Relaxed structures: Zn

A uniaxial stress strained pure Zn along [0001]. Positive strain is tensile. The atoms and the rest of the lattice relaxed, so that the only stress is the imposed one.

Zn (P63/mmc), relaxed in PBE+D3(BJ) (CP2K):
{"group": "P6_3/mmc", "cell": {"a": 2.625, "c": 4.814}, "sites": [["Zn", "2c", "1/3", "2/3", 0.25]]}

Zn (P63/mmc), -2% uniaxial strain along [0001], relaxed in PBEsol (our DFT code):
{"group": "P6_3/mmc", "cell": {"a": 2.618, "c": 4.701}, "sites": [["Zn", "2c", "1/3", "2/3", 0.25]]}

Zn (P63/mmc), -2% uniaxial strain along [0001], relaxed in r2SCAN (our DFT code):
{"group": "P6_3/mmc", "cell": {"a": 2.627, "c": 4.737}, "sites": [["Zn", "2c", "1/3", "2/3", 0.25]]}

Zn (P63/mmc), -2% uniaxial strain along [0001], relaxed in PBE+D3(BJ) (CP2K):
{"group": "P6_3/mmc", "cell": {"a": 2.635, "c": 4.72}, "sites": [["Zn", "2c", "1/3", "2/3", 0.25]]}

Zn (P63/mmc), -1% uniaxial strain along [0001], relaxed in PBEsol (our DFT code):
{"group": "P6_3/mmc", "cell": {"a": 2.613, "c": 4.749}, "sites": [["Zn", "2c", "1/3", "2/3", 0.25]]}

Zn (P63/mmc), -1% uniaxial strain along [0001], relaxed in r2SCAN (our DFT code):
{"group": "P6_3/mmc", "cell": {"a": 2.622, "c": 4.785}, "sites": [["Zn", "2c", "1/3", "2/3", 0.25]]}

Zn (P63/mmc), -1% uniaxial strain along [0001], relaxed in PBE+D3(BJ) (CP2K):
{"group": "P6_3/mmc", "cell": {"a": 2.629, "c": 4.768}, "sites": [["Zn", "2c", "1/3", "2/3", 0.25]]}

Zn (P63/mmc), +1% uniaxial strain along [0001], relaxed in PBEsol (our DFT code):
{"group": "P6_3/mmc", "cell": {"a": 2.607, "c": 4.845}, "sites": [["Zn", "2c", "1/3", "2/3", 0.25]]}

Zn (P63/mmc), +1% uniaxial strain along [0001], relaxed in r2SCAN (our DFT code):
{"group": "P6_3/mmc", "cell": {"a": 2.616, "c": 4.882}, "sites": [["Zn", "2c", "1/3", "2/3", 0.25]]}

Zn (P63/mmc), +1% uniaxial strain along [0001], relaxed in PBE+D3(BJ) (CP2K):
{"group": "P6_3/mmc", "cell": {"a": 2.623, "c": 4.865}, "sites": [["Zn", "2c", "1/3", "2/3", 0.25]]}

Zn (P63/mmc), +2% uniaxial strain along [0001], relaxed in PBEsol (our DFT code):
{"group": "P6_3/mmc", "cell": {"a": 2.605, "c": 4.893}, "sites": [["Zn", "2c", "1/3", "2/3", 0.25]]}

Zn (P63/mmc), +2% uniaxial strain along [0001], relaxed in r2SCAN (our DFT code):
{"group": "P6_3/mmc", "cell": {"a": 2.614, "c": 4.931}, "sites": [["Zn", "2c", "1/3", "2/3", 0.25]]}

Zn (P63/mmc), +2% uniaxial strain along [0001], relaxed in PBE+D3(BJ) (CP2K):
{"group": "P6_3/mmc", "cell": {"a": 2.622, "c": 4.913}, "sites": [["Zn", "2c", "1/3", "2/3", 0.25]]}

Zn (P63/mmc), +2% uniaxial strain along [0001], other dimensions held, relaxed in PBEsol (our DFT code):
{"group": "P6_3/mmc", "cell": {"a": 2.609, "c": 4.893}, "sites": [["Zn", "2c", "1/3", "2/3", 0.25]]}

Zn (P63/mmc), +2% uniaxial strain along [0001], other dimensions held, relaxed in r2SCAN (our DFT code):
{"group": "P6_3/mmc", "cell": {"a": 2.619, "c": 4.931}, "sites": [["Zn", "2c", "1/3", "2/3", 0.25]]}

Zn (P63/mmc), +2% uniaxial strain along [0001], other dimensions held, relaxed in PBE+D3(BJ) (CP2K):
{"group": "P6_3/mmc", "cell": {"a": 2.625, "c": 4.913}, "sites": [["Zn", "2c", "1/3", "2/3", 0.25]]}
